Relaxed structures: Mg2Hg2Se3Te

Biaxial strain was applied to Mg2Hg2Se3Te in the (0001) plane. Positive strain is tensile. Indices refer to the conventional cell of the ordered crystal (P3m1). The atoms and the rest of the lattice relaxed, so that the only stress is the imposed one.

Mg2Hg2Se3Te (P3m1), relaxed in AM05 (VASP):
{"group": "P3m1", "cell": {"a": 4.381, "c": 14.21}, "sites": [["Hg", "1b", "1/3", "2/3", 0.9933], ["Hg", "1c", "2/3", "1/3", 0.7425], ["Mg", "1b", "1/3", "2/3", 0.4986], ["Mg", "1c", "2/3", "1/3", 0.2662], ["Se", "1b", "1/3", "2/3", 0.6811], ["Se", "1c", "2/3", "1/3", 0.4475], ["Se", "1c", "2/3", "1/3", 0.9306], ["Te", "1b", "1/3", "2/3", 0.1919]]}

Mg2Hg2Se3Te (P3m1), relaxed in vdW-DF3-opt1 (Quantum ESPRESSO):
{"group": "P3m1", "cell": {"a": 4.372, "c": 14.224}, "sites": [["Hg", "1b", "1/3", "2/3", 0.9938], ["Hg", "1c", "2/3", "1/3", 0.7423], ["Mg", "1b", "1/3", "2/3", 0.4982], ["Mg", "1c", "2/3", "1/3", 0.267], ["Se", "1b", "1/3", "2/3", 0.6797], ["Se", "1c", "2/3", "1/3", 0.4476], ["Se", "1c", "2/3", "1/3", 0.9302], ["Te", "1b", "1/3", "2/3", 0.1929]]}

Mg2Hg2Se3Te (P3m1), relaxed in r2SCAN+D4 (VASP):
{"group": "P3m1", "cell": {"a": 4.367, "c": 14.195}, "sites": [["Hg", "1b", "1/3", "2/3", 0.9945], ["Hg", "1c", "2/3", "1/3", 0.7425], ["Mg", "1b", "1/3", "2/3", 0.4979], ["Mg", "1c", "2/3", "1/3", 0.2669], ["Se", "1b", "1/3", "2/3", 0.679], ["Se", "1c", "2/3", "1/3", 0.4472], ["Se", "1c", "2/3", "1/3", 0.9304], ["Te", "1b", "1/3", "2/3", 0.1933]]}

Mg2Hg2Se3Te (P3m1), relaxed in HSEsol (VASP):
{"group": "P3m1", "cell": {"a": 4.339, "c": 14.094}, "sites": [["Hg", "1b", "1/3", "2/3", 0.993], ["Hg", "1c", "2/3", "1/3", 0.7428], ["Mg", "1b", "1/3", "2/3", 0.4991], ["Mg", "1c", "2/3", "1/3", 0.2662], ["Se", "1b", "1/3", "2/3", 0.6812], ["Se", "1c", "2/3", "1/3", 0.4475], ["Se", "1c", "2/3", "1/3", 0.9306], ["Te", "1b", "1/3", "2/3", 0.1913]]}

Mg2Hg2Se3Te (P3m1), -1% biaxial strain in the (0001) plane, relaxed in r2SCAN (our DFT code):
{"group": "P3m1", "cell": {"a": 4.339, "c": 14.361}, "sites": [["Hg", "1b", "1/3", "2/3", 0.9952], ["Hg", "1c", "2/3", "1/3", 0.744], ["Mg", "1b", "1/3", "2/3", 0.4992], ["Mg", "1c", "2/3", "1/3", 0.2671], ["Se", "1b", "1/3", "2/3", 0.6788], ["Se", "1c", "2/3", "1/3", 0.446], ["Se", "1c", "2/3", "1/3", 0.9296], ["Te", "1b", "1/3", "2/3", 0.1917]]}

Mg2Hg2Se3Te (P3m1), -1% biaxial strain in the (0001) plane, relaxed in PBEsol (our DFT code):
{"group": "P3m1", "cell": {"a": 4.316, "c": 14.278}, "sites": [["Hg", "1b", "1/3", "2/3", 0.9939], ["Hg", "1c", "2/3", "1/3", 0.744], ["Mg", "1b", "1/3", "2/3", 0.4999], ["Mg", "1c", "2/3", "1/3", 0.267], ["Se", "1b", "1/3", "2/3", 0.6807], ["Se", "1c", "2/3", "1/3", 0.4467], ["Se", "1c", "2/3", "1/3", 0.9296], ["Te", "1b", "1/3", "2/3", 0.19]]}

Mg2Hg2Se3Te (P3m1), -1% biaxial strain in the (0001) plane, relaxed in AM05 (VASP):
{"group": "P3m1", "cell": {"a": 4.337, "c": 14.327}, "sites": [["Hg", "1b", "1/3", "2/3", 0.9944], ["Hg", "1c", "2/3", "1/3", 0.7439], ["Mg", "1b", "1/3", "2/3", 0.4995], ["Mg", "1c", "2/3", "1/3", 0.2668], ["Se", "1b", "1/3", "2/3", 0.6803], ["Se", "1c", "2/3", "1/3", 0.4464], ["Se", "1c", "2/3", "1/3", 0.9298], ["Te", "1b", "1/3", "2/3", 0.1906]]}

Mg2Hg2Se3Te (P3m1), -1% biaxial strain in the (0001) plane, relaxed in r2SCAN+D4 (VASP):
{"group": "P3m1", "cell": {"a": 4.323, "c": 14.317}, "sites": [["Hg", "1b", "1/3", "2/3", 0.9958], ["Hg", "1c", "2/3", "1/3", 0.7439], ["Mg", "1b", "1/3", "2/3", 0.4987], ["Mg", "1c", "2/3", "1/3", 0.2675], ["Se", "1b", "1/3", "2/3", 0.678], ["Se", "1c", "2/3", "1/3", 0.4461], ["Se", "1c", "2/3", "1/3", 0.9295], ["Te", "1b", "1/3", "2/3", 0.1922]]}

Mg2Hg2Se3Te (P3m1), -1% biaxial strain in the (0001) plane, relaxed in HSE06 (our DFT code):
{"group": "P3m1", "cell": {"a": 4.339, "c": 14.348}, "sites": [["Hg", "1b", "1/3", "2/3", 0.9947], ["Hg", "1c", "2/3", "1/3", 0.744], ["Mg", "1b", "1/3", "2/3", 0.4995], ["Mg", "1c", "2/3", "1/3", 0.2668], ["Se", "1b", "1/3", "2/3", 0.6797], ["Se", "1c", "2/3", "1/3", 0.446], ["Se", "1c", "2/3", "1/3", 0.9298], ["Te", "1b", "1/3", "2/3", 0.1912]]}

Mg2Hg2Se3Te (P3m1), -1% biaxial strain in the (0001) plane, relaxed in HSEsol (VASP):
{"group": "P3m1", "cell": {"a": 4.297, "c": 14.214}, "sites": [["Hg", "1b", "1/3", "2/3", 0.9942], ["Hg", "1c", "2/3", "1/3", 0.7442], ["Mg", "1b", "1/3", "2/3", 0.4999], ["Mg", "1c", "2/3", "1/3", 0.2668], ["Se", "1b", "1/3", "2/3", 0.6803], ["Se", "1c", "2/3", "1/3", 0.4464], ["Se", "1c", "2/3", "1/3", 0.9297], ["Te", "1b", "1/3", "2/3", 0.1902]]}

Mg2Hg2Se3Te (P3m1), +1% biaxial strain in the (0001) plane, relaxed in r2SCAN (our DFT code):
{"group": "P3m1", "cell": {"a": 4.427, "c": 14.124}, "sites": [["Hg", "1b", "1/3", "2/3", 0.9927], ["Hg", "1c", "2/3", "1/3", 0.7414], ["Mg", "1b", "1/3", "2/3", 0.4977], ["Mg", "1c", "2/3", "1/3", 0.2659], ["Se", "1b", "1/3", "2/3", 0.6808], ["Se", "1c", "2/3", "1/3", 0.448], ["Se", "1c", "2/3", "1/3", 0.9313], ["Te", "1b", "1/3", "2/3", 0.1939]]}

Mg2Hg2Se3Te (P3m1), +1% biaxial strain in the (0001) plane, relaxed in PBEsol (our DFT code):
{"group": "P3m1", "cell": {"a": 4.403, "c": 14.026}, "sites": [["Hg", "1b", "1/3", "2/3", 0.9916], ["Hg", "1c", "2/3", "1/3", 0.741], ["Mg", "1b", "1/3", "2/3", 0.498], ["Mg", "1c", "2/3", "1/3", 0.2659], ["Se", "1b", "1/3", "2/3", 0.6825], ["Se", "1c", "2/3", "1/3", 0.449], ["Se", "1c", "2/3", "1/3", 0.9312], ["Te", "1b", "1/3", "2/3", 0.1926]]}

Mg2Hg2Se3Te (P3m1), +1% biaxial strain in the (0001) plane, relaxed in AM05 (VASP):
{"group": "P3m1", "cell": {"a": 4.425, "c": 14.092}, "sites": [["Hg", "1b", "1/3", "2/3", 0.9923], ["Hg", "1c", "2/3", "1/3", 0.7412], ["Mg", "1b", "1/3", "2/3", 0.4977], ["Mg", "1c", "2/3", "1/3", 0.2657], ["Se", "1b", "1/3", "2/3", 0.6819], ["Se", "1c", "2/3", "1/3", 0.4484], ["Se", "1c", "2/3", "1/3", 0.9314], ["Te", "1b", "1/3", "2/3", 0.1931]]}

Mg2Hg2Se3Te (P3m1), +1% biaxial strain in the (0001) plane, relaxed in r2SCAN+D4 (VASP):
{"group": "P3m1", "cell": {"a": 4.41, "c": 14.075}, "sites": [["Hg", "1b", "1/3", "2/3", 0.9933], ["Hg", "1c", "2/3", "1/3", 0.7412], ["Mg", "1b", "1/3", "2/3", 0.4971], ["Mg", "1c", "2/3", "1/3", 0.2662], ["Se", "1b", "1/3", "2/3", 0.68], ["Se", "1c", "2/3", "1/3", 0.4482], ["Se", "1c", "2/3", "1/3", 0.9313], ["Te", "1b", "1/3", "2/3", 0.1945]]}

Mg2Hg2Se3Te (P3m1), +1% biaxial strain in the (0001) plane, relaxed in HSE06 (our DFT code):
{"group": "P3m1", "cell": {"a": 4.426, "c": 14.119}, "sites": [["Hg", "1b", "1/3", "2/3", 0.9925], ["Hg", "1c", "2/3", "1/3", 0.7415], ["Mg", "1b", "1/3", "2/3", 0.498], ["Mg", "1c", "2/3", "1/3", 0.2656], ["Se", "1b", "1/3", "2/3", 0.6814], ["Se", "1c", "2/3", "1/3", 0.4479], ["Se", "1c", "2/3", "1/3", 0.9314], ["Te", "1b", "1/3", "2/3", 0.1934]]}

Mg2Hg2Se3Te (P3m1), +1% biaxial strain in the (0001) plane, relaxed in HSEsol (VASP):
{"group": "P3m1", "cell": {"a": 4.384, "c": 13.971}, "sites": [["Hg", "1b", "1/3", "2/3", 0.9918], ["Hg", "1c", "2/3", "1/3", 0.7415], ["Mg", "1b", "1/3", "2/3", 0.4982], ["Mg", "1c", "2/3", "1/3", 0.2656], ["Se", "1b", "1/3", "2/3", 0.6822], ["Se", "1c", "2/3", "1/3", 0.4485], ["Se", "1c", "2/3", "1/3", 0.9314], ["Te", "1b", "1/3", "2/3", 0.1925]]}

Mg2Hg2Se3Te (P3m1), +1% biaxial strain in the (0001) plane, relaxed in LDA (CP2K) (doubtful: the differences between the cells may be largely numerical noise or rounding):
{"group": "P3m1", "cell": {"a": 4.374, "c": 13.986}, "sites": [["Hg", "1b", "1/3", "2/3", 0.9897], ["Hg", "1c", "2/3", "1/3", 0.7409], ["Mg", "1b", "1/3", "2/3", 0.5002], ["Mg", "1c", "2/3", "1/3", 0.266], ["Se", "1b", "1/3", "2/3", 0.6843], ["Se", "1c", "2/3", "1/3", 0.449], ["Se", "1c", "2/3", "1/3", 0.9303], ["Te", "1b", "1/3", "2/3", 0.1912]]}

Mg2Hg2Se3Te (P3m1), +2% biaxial strain in the (0001) plane, relaxed in r2SCAN (our DFT code):
{"group": "P3m1", "cell": {"a": 4.471, "c": 14.008}, "sites": [["Hg", "1b", "1/3", "2/3", 0.9916], ["Hg", "1c", "2/3", "1/3", 0.7401], ["Mg", "1b", "1/3", "2/3", 0.497], ["Mg", "1c", "2/3", "1/3", 0.2652], ["Se", "1b", "1/3", "2/3", 0.6818], ["Se", "1c", "2/3", "1/3", 0.449], ["Se", "1c", "2/3", "1/3", 0.9321], ["Te", "1b", "1/3", "2/3", 0.1951]]}

Mg2Hg2Se3Te (P3m1), +2% biaxial strain in the (0001) plane, relaxed in PBEsol (our DFT code):
{"group": "P3m1", "cell": {"a": 4.447, "c": 13.901}, "sites": [["Hg", "1b", "1/3", "2/3", 0.9905], ["Hg", "1c", "2/3", "1/3", 0.7396], ["Mg", "1b", "1/3", "2/3", 0.497], ["Mg", "1c", "2/3", "1/3", 0.2653], ["Se", "1b", "1/3", "2/3", 0.6834], ["Se", "1c", "2/3", "1/3", 0.4501], ["Se", "1c", "2/3", "1/3", 0.932], ["Te", "1b", "1/3", "2/3", 0.1939]]}

Mg2Hg2Se3Te (P3m1), +2% biaxial strain in the (0001) plane, relaxed in AM05 (VASP):
{"group": "P3m1", "cell": {"a": 4.468, "c": 13.976}, "sites": [["Hg", "1b", "1/3", "2/3", 0.9913], ["Hg", "1c", "2/3", "1/3", 0.74], ["Mg", "1b", "1/3", "2/3", 0.4969], ["Mg", "1c", "2/3", "1/3", 0.2651], ["Se", "1b", "1/3", "2/3", 0.6827], ["Se", "1c", "2/3", "1/3", 0.4493], ["Se", "1c", "2/3", "1/3", 0.9322], ["Te", "1b", "1/3", "2/3", 0.1943]]}

Mg2Hg2Se3Te (P3m1), +2% biaxial strain in the (0001) plane, relaxed in vdW-DF3-opt1 (Quantum ESPRESSO):
{"group": "P3m1", "cell": {"a": 4.459, "c": 13.973}, "sites": [["Hg", "1b", "1/3", "2/3", 0.9913], ["Hg", "1c", "2/3", "1/3", 0.7394], ["Mg", "1b", "1/3", "2/3", 0.4964], ["Mg", "1c", "2/3", "1/3", 0.2658], ["Se", "1b", "1/3", "2/3", 0.6817], ["Se", "1c", "2/3", "1/3", 0.4498], ["Se", "1c", "2/3", "1/3", 0.9318], ["Te", "1b", "1/3", "2/3", 0.1954]]}

Mg2Hg2Se3Te (P3m1), +2% biaxial strain in the (0001) plane, relaxed in r2SCAN+D4 (VASP):
{"group": "P3m1", "cell": {"a": 4.454, "c": 13.955}, "sites": [["Hg", "1b", "1/3", "2/3", 0.9921], ["Hg", "1c", "2/3", "1/3", 0.7399], ["Mg", "1b", "1/3", "2/3", 0.4963], ["Mg", "1c", "2/3", "1/3", 0.2656], ["Se", "1b", "1/3", "2/3", 0.681], ["Se", "1c", "2/3", "1/3", 0.4491], ["Se", "1c", "2/3", "1/3", 0.9322], ["Te", "1b", "1/3", "2/3", 0.1957]]}

Mg2Hg2Se3Te (P3m1), +2% biaxial strain in the (0001) plane, relaxed in HSE06 (our DFT code):
{"group": "P3m1", "cell": {"a": 4.47, "c": 14.008}, "sites": [["Hg", "1b", "1/3", "2/3", 0.9916], ["Hg", "1c", "2/3", "1/3", 0.7403], ["Mg", "1b", "1/3", "2/3", 0.4972], ["Mg", "1c", "2/3", "1/3", 0.265], ["Se", "1b", "1/3", "2/3", 0.6822], ["Se", "1c", "2/3", "1/3", 0.4488], ["Se", "1c", "2/3", "1/3", 0.9322], ["Te", "1b", "1/3", "2/3", 0.1946]]}

Mg2Hg2Se3Te (P3m1), +2% biaxial strain in the (0001) plane, relaxed in HSEsol (VASP):
{"group": "P3m1", "cell": {"a": 4.427, "c": 13.852}, "sites": [["Hg", "1b", "1/3", "2/3", 0.9908], ["Hg", "1c", "2/3", "1/3", 0.7402], ["Mg", "1b", "1/3", "2/3", 0.4973], ["Mg", "1c", "2/3", "1/3", 0.265], ["Se", "1b", "1/3", "2/3", 0.683], ["Se", "1c", "2/3", "1/3", 0.4495], ["Se", "1c", "2/3", "1/3", 0.9322], ["Te", "1b", "1/3", "2/3", 0.1938]]}

Mg2Hg2Se3Te (P3m1), +2% biaxial strain in the (0001) plane, relaxed in LDA (CP2K) (doubtful: the differences between the cells may be largely numerical noise or rounding):
{"group": "P3m1", "cell": {"a": 4.418, "c": 13.864}, "sites": [["Hg", "1b", "1/3", "2/3", 0.9887], ["Hg", "1c", "2/3", "1/3", 0.7401], ["Mg", "1b", "1/3", "2/3", 0.4998], ["Mg", "1c", "2/3", "1/3", 0.2641], ["Se", "1b", "1/3", "2/3", 0.6859], ["Se", "1c", "2/3", "1/3", 0.4496], ["Se", "1c", "2/3", "1/3", 0.9315], ["Te", "1b", "1/3", "2/3", 0.1922]]}

Mg2Hg2Se3Te (P3m1), +2% biaxial strain in the (0001) plane, other dimensions held, relaxed in r2SCAN (our DFT code):
{"group": "P3m1", "cell": {"a": 4.471, "c": 14.243}, "sites": [["Hg", "1b", "1/3", "2/3", 0.9926], ["Hg", "1c", "2/3", "1/3", 0.7416], ["Mg", "1b", "1/3", "2/3", 0.4981], ["Mg", "1c", "2/3", "1/3", 0.2655], ["Se", "1b", "1/3", "2/3", 0.6811], ["Se", "1c", "2/3", "1/3", 0.4476], ["Se", "1c", "2/3", "1/3", 0.9313], ["Te", "1b", "1/3", "2/3", 0.1939]]}

Mg2Hg2Se3Te (P3m1), +2% biaxial strain in the (0001) plane, other dimensions held, relaxed in PBEsol (our DFT code):
{"group": "P3m1", "cell": {"a": 4.447, "c": 14.151}, "sites": [["Hg", "1b", "1/3", "2/3", 0.9915], ["Hg", "1c", "2/3", "1/3", 0.7413], ["Mg", "1b", "1/3", "2/3", 0.4985], ["Mg", "1c", "2/3", "1/3", 0.2654], ["Se", "1b", "1/3", "2/3", 0.683], ["Se", "1c", "2/3", "1/3", 0.4484], ["Se", "1c", "2/3", "1/3", 0.9312], ["Te", "1b", "1/3", "2/3", 0.1924]]}

Mg2Hg2Se3Te (P3m1), +2% biaxial strain in the (0001) plane, other dimensions held, relaxed in AM05 (VASP):
{"group": "P3m1", "cell": {"a": 4.468, "c": 14.209}, "sites": [["Hg", "1b", "1/3", "2/3", 0.9921], ["Hg", "1c", "2/3", "1/3", 0.7413], ["Mg", "1b", "1/3", "2/3", 0.4982], ["Mg", "1c", "2/3", "1/3", 0.2654], ["Se", "1b", "1/3", "2/3", 0.6823], ["Se", "1c", "2/3", "1/3", 0.448], ["Se", "1c", "2/3", "1/3", 0.9313], ["Te", "1b", "1/3", "2/3", 0.193]]}

Mg2Hg2Se3Te (P3m1), +2% biaxial strain in the (0001) plane, other dimensions held, relaxed in r2SCAN+D4 (VASP):
{"group": "P3m1", "cell": {"a": 4.454, "c": 14.196}, "sites": [["Hg", "1b", "1/3", "2/3", 0.9931], ["Hg", "1c", "2/3", "1/3", 0.7414], ["Mg", "1b", "1/3", "2/3", 0.4976], ["Mg", "1c", "2/3", "1/3", 0.2658], ["Se", "1b", "1/3", "2/3", 0.6804], ["Se", "1c", "2/3", "1/3", 0.4477], ["Se", "1c", "2/3", "1/3", 0.9313], ["Te", "1b", "1/3", "2/3", 0.1944]]}

Mg2Hg2Se3Te (P3m1), +2% biaxial strain in the (0001) plane, other dimensions held, relaxed in HSE06 (our DFT code):
{"group": "P3m1", "cell": {"a": 4.47, "c": 14.233}, "sites": [["Hg", "1b", "1/3", "2/3", 0.9924], ["Hg", "1c", "2/3", "1/3", 0.7417], ["Mg", "1b", "1/3", "2/3", 0.4984], ["Mg", "1c", "2/3", "1/3", 0.2652], ["Se", "1b", "1/3", "2/3", 0.6817], ["Se", "1c", "2/3", "1/3", 0.4475], ["Se", "1c", "2/3", "1/3", 0.9315], ["Te", "1b", "1/3", "2/3", 0.1934]]}

Mg2Hg2Se3Te (P3m1), +2% biaxial strain in the (0001) plane, other dimensions held, relaxed in HSEsol (VASP):
{"group": "P3m1", "cell": {"a": 4.427, "c": 14.093}, "sites": [["Hg", "1b", "1/3", "2/3", 0.9917], ["Hg", "1c", "2/3", "1/3", 0.7418], ["Mg", "1b", "1/3", "2/3", 0.4988], ["Mg", "1c", "2/3", "1/3", 0.2651], ["Se", "1b", "1/3", "2/3", 0.6826], ["Se", "1c", "2/3", "1/3", 0.448], ["Se", "1c", "2/3", "1/3", 0.9314], ["Te", "1b", "1/3", "2/3", 0.1923]]}

Mg2Hg2Se3Te (P3m1), +2% biaxial strain in the (0001) plane, other dimensions held, relaxed in LDA (CP2K) (doubtful: the differences between the cells may be largely numerical noise or rounding):
{"group": "P3m1", "cell": {"a": 4.418, "c": 14.108}, "sites": [["Hg", "1b", "1/3", "2/3", 0.9896], ["Hg", "1c", "2/3", "1/3", 0.7417], ["Mg", "1b", "1/3", "2/3", 0.501], ["Mg", "1c", "2/3", "1/3", 0.2644], ["Se", "1b", "1/3", "2/3", 0.6853], ["Se", "1c", "2/3", "1/3", 0.4481], ["Se", "1c", "2/3", "1/3", 0.9308], ["Te", "1b", "1/3", "2/3", 0.1908]]}
